Trigonal Eu3Zn6As5P from first principles

Eu3Zn6As5P was derived from EuZn2P2 (P-3m1) by replacing 83.3% of the P by As in an ordered pattern.

The geometry is from PBEsol (420 eV cutoff) under symmetry constraints. Values from the machine-learned potential MACE-MPA-0 follow a separate relaxation.

Computing times, on virtual CPUs of a shared Intel Xeon (Granite Rapids) server
Method | k-points | One run
PBEsol | 5×6×6 | 3.3 min on 8 CPUs
MACE-MPA-0 | n/a | under 1 s on 1 CPU
One run is the wall time to compute the 15-atom cell from scratch, at fixed geometry with those k-points, plus any analysis of its bands, orbitals and charges, which differs between methods.

The formation energy's elemental references include orthorhombic P. PBEsol: Without U the 4f levels lie too near the Fermi level. Bulk Eu3Zn6As5P was computed with parallel spins. At its relaxed geometry under PBEsol, one antiparallel start ends about 30 meV per magnetic atom higher, and no other order was tried.

data_Eu3Zn6As5P
_symmetry_space_group_name_H-M 'P31m'
_symmetry_Int_Tables_number 157
_cell_length_a 7.179
_cell_length_b 7.179
_cell_length_c 6.869
_cell_angle_alpha 90
_cell_angle_beta 90
_cell_angle_gamma 120
loop_
_atom_site_label
_atom_site_fract_x
_atom_site_fract_y
_atom_site_fract_z
As1 0 0.3329 0.2621
As2 0.3333 0.6667 0.736
P1 0 0 0.7368
Zn1 0 0.3241 0.6378
Zn2 0.3333 0.6667 0.3636
Zn3 0 0 0.3726
Eu1 0 0.6698 0.9972

At 0 K, MACE-MPA-0 finds no imaginary vibration at the zone centre.

Property | Method and value
Formation energy (eV/atom) | PBEsol gives −0.699, MACE-MPA-0 gives −0.704
Spin moment per atom (μB) | PBEsol gives 1.39
Volume per atom (Å³) | PBEsol gives 20.44, MACE-MPA-0 gives 21.72
Bulk modulus (GPa) | MACE-MPA-0 gives 61

It has no band gap in PBEsol, and the states at the Fermi level are mainly Eu f and Eu d.